MgHgCl4 (P-4m2)

MgHgCl4 was modelled from CdHgCl4 (P-4m2; itself made from HgI2 by substitution) by replacing Cd by Mg.

Structure relaxed by PBE+D3(BJ) in the program VASP.

Computing times, on virtual CPUs of a shared server
Method | k-points | One run
PBE+D3(BJ) (VASP) | 8×8×5 | 1.9 min on 1 CPU
One run is the wall time to compute the 6-atom cell from scratch, at fixed geometry with those k-points, plus any analysis of its bands, orbitals and charges, which differs between methods.

The cell's proportions changed by 34% as it relaxed. A machine-learned potential finds that this structure, once disturbed, distorts and gains at least 24 meV per atom. Spin-orbit coupling is left out of the properties listed below, though the crystal holds Hg.

The crystal is tetragonal (P-4m2). Its primitive cell in extended XYZ format, in Å:
6
Lattice="4.0191 0 0 0 4.0191 0 0 0 10.0262" pbc="T T T"
Cl 2.01 0 1.247
Cl 2.01 0 6.55
Cl 0 2.01 3.476
Cl 0 2.01 8.779
Mg 2.01 2.01 0
Hg 0 0 5.013

Mg has 4 Cl at 2.37 Å; Hg has 4 Cl at 2.53 Å.

Property | PBE+D3(BJ)
Band gap (eV) | 2.41
Formation energy (eV/atom) | −1.255
Volume per atom (Å³) | 26.99
Harmonic-mean electron mass (m_e) | 0.572

In PBE+D3(BJ) the gap is direct; the valence edge is mainly Cl p; the conduction edge is mainly Hg s and Cl p. Local-orbital PBE+D3(BJ) in the program CP2K has no result, as it relaxes the crystal to another structure.